Relaxed structures: Mo20B11C

A second C atom was put on B sites at different distances from the first, in C-doped Mo5B3. All runs used one cell of 32 atoms, in which the atoms and the lattice relaxed.

Mo20B11C (C222), relaxed in r2SCAN:
{"group": "C222", "cell": {"a": 8.291, "b": 10.88, "c": 8.295}, "sites": [["B", "2a", 0, 0, 0], ["B", "2c", 0, 0.5, 0.5], ["B", "2d", 0, 0, 0.5], ["B", "4k", 0.25, 0.25, 0.6339], ["B", "4k", 0.25, 0.25, 0.8673], ["B", "8l", 0.1334, 0.2492, 0.2494], ["C", "2b", 0, 0.5, 0], ["Mo", "4g", 0, 0.2463, 0], ["Mo", "4h", 0, 0.2506, 0.5], ["Mo", "8l", 0.081, 0.3955, 0.752], ["Mo", "8l", 0.0814, 0.1043, 0.7499], ["Mo", "8l", 0.2473, 0.3961, 0.0809], ["Mo", "8l", 0.2497, 0.3953, 0.4191]]}

Mo20B11C (C222), relaxed in PBEsol:
{"group": "C222", "cell": {"a": 8.239, "b": 10.846, "c": 8.245}, "sites": [["B", "2a", 0, 0, 0], ["B", "2c", 0, 0.5, 0.5], ["B", "2d", 0, 0, 0.5], ["B", "4k", 0.25, 0.25, 0.6336], ["B", "4k", 0.25, 0.25, 0.8676], ["B", "8l", 0.133, 0.2491, 0.2494], ["C", "2b", 0, 0.5, 0], ["Mo", "4g", 0, 0.2457, 0], ["Mo", "4h", 0, 0.2505, 0.5], ["Mo", "8l", 0.0809, 0.3959, 0.7524], ["Mo", "8l", 0.0817, 0.1038, 0.7498], ["Mo", "8l", 0.2467, 0.3965, 0.0809], ["Mo", "8l", 0.2496, 0.3957, 0.419]]}

Mo10B5C (P2), close pair, relaxed in r2SCAN:
{"group": "P2", "cell": {"a": 6.828, "b": 8.295, "c": 6.829, "beta": 105.57}, "sites": [["B", "1a", 0, 0.1316, 0], ["B", "1a", 0, 0.3652, 0], ["B", "1b", 0, 0.5015, 0.5], ["B", "1b", 0, 0.9996, 0.5], ["B", "1c", 0.5, 0.5016, 0], ["B", "1d", 0.5, 0.6279, 0.5], ["B", "2e", 0.116, 0.7507, 0.1178], ["B", "2e", 0.3827, 0.2495, 0.3846], ["C", "1c", 0.5, 0.9999, 0], ["C", "1d", 0.5, 0.8761, 0.5], ["Mo", "2e", 0.0232, 0.2497, 0.3144], ["Mo", "2e", 0.1455, 0.5812, 0.8554], ["Mo", "2e", 0.1481, 0.9195, 0.8581], ["Mo", "2e", 0.1878, 0.7498, 0.4788], ["Mo", "2e", 0.2492, 0.9989, 0.2578], ["Mo", "2e", 0.2504, 0.5001, 0.2495], ["Mo", "2e", 0.3147, 0.2475, 0.0243], ["Mo", "2e", 0.3544, 0.4173, 0.6465], ["Mo", "2e", 0.3553, 0.0819, 0.6503], ["Mo", "2e", 0.4776, 0.7521, 0.1877]]}

Mo10B5C (P2), close pair, relaxed in PBEsol:
{"group": "P2", "cell": {"a": 6.8, "b": 8.241, "c": 6.801, "beta": 105.75}, "sites": [["B", "1a", 0, 0.1312, 0], ["B", "1a", 0, 0.3656, 0], ["B", "1b", 0, 0.5015, 0.5], ["B", "1b", 0, 0.9997, 0.5], ["B", "1c", 0.5, 0.5016, 0], ["B", "1d", 0.5, 0.6291, 0.5], ["B", "2e", 0.1161, 0.7507, 0.1183], ["B", "2e", 0.3823, 0.2495, 0.3845], ["C", "1c", 0.5, 0.0001, 0], ["C", "1d", 0.5, 0.8747, 0.5], ["Mo", "2e", 0.0225, 0.2498, 0.3146], ["Mo", "2e", 0.1462, 0.5813, 0.8553], ["Mo", "2e", 0.1493, 0.9195, 0.8585], ["Mo", "2e", 0.1875, 0.75, 0.4794], ["Mo", "2e", 0.2485, 0.9988, 0.2585], ["Mo", "2e", 0.2503, 0.5001, 0.2497], ["Mo", "2e", 0.3152, 0.247, 0.0242], ["Mo", "2e", 0.3543, 0.4175, 0.647], ["Mo", "2e", 0.3561, 0.0812, 0.6511], ["Mo", "2e", 0.4777, 0.7529, 0.1874]]}

Mo10B5C (Cmme), middle pair, relaxed in r2SCAN:
{"group": "Cmme", "cell": {"a": 8.269, "b": 10.897, "c": 8.267}, "sites": [["B", "4b", 0.25, 0, 0.5], ["B", "4g", 0, 0.25, 0.1325], ["B", "4g", 0, 0.25, 0.3649], ["B", "8n", 0.1162, 0.25, 0.751], ["C", "4a", 0.25, 0, 0], ["Mo", "4e", 0.25, 0.25, 0], ["Mo", "4f", 0.25, 0.25, 0.5], ["Mo", "8m", 0, 0.1031, 0.9192], ["Mo", "8m", 0, 0.1048, 0.5805], ["Mo", "16o", 0.1689, 0.104, 0.2479]]}

Mo10B5C (Cmme), middle pair, relaxed in PBEsol:
{"group": "Cmme", "cell": {"a": 8.216, "b": 10.864, "c": 8.216}, "sites": [["B", "4b", 0.25, 0, 0.5], ["B", "4g", 0, 0.25, 0.1323], ["B", "4g", 0, 0.25, 0.3652], ["B", "8n", 0.1165, 0.25, 0.751], ["C", "4a", 0.25, 0, 0], ["Mo", "4e", 0.25, 0.25, 0], ["Mo", "4f", 0.25, 0.25, 0.5], ["Mo", "8m", 0, 0.1027, 0.9193], ["Mo", "8m", 0, 0.1044, 0.5806], ["Mo", "16o", 0.169, 0.1035, 0.2475]]}

Mo10B5C (F222), far pair, relaxed in r2SCAN:
{"group": "F222", "cell": {"a": 8.263, "b": 8.263, "c": 10.911}, "sites": [["B", "4b", 0, 0, 0.5], ["B", "8i", 0.25, 0.1339, 0.75], ["B", "8j", 0.1339, 0.25, 0.25], ["C", "4a", 0, 0, 0], ["Mo", "8g", 0, 0, 0.255], ["Mo", "16k", 0.0809, 0.2474, 0.896], ["Mo", "16k", 0.2475, 0.0805, 0.1039]]}

Mo10B5C (F222), far pair, relaxed in PBEsol:
{"group": "F222", "cell": {"a": 8.206, "b": 8.208, "c": 10.889}, "sites": [["B", "4a", 0, 0, 0], ["B", "8i", 0.25, 0.1337, 0.25], ["B", "8j", 0.1336, 0.25, 0.75], ["C", "4b", 0, 0, 0.5], ["Mo", "8g", 0, 0, 0.2443], ["Mo", "16k", 0.0808, 0.2468, 0.3965], ["Mo", "16k", 0.2469, 0.0805, 0.6035]]}
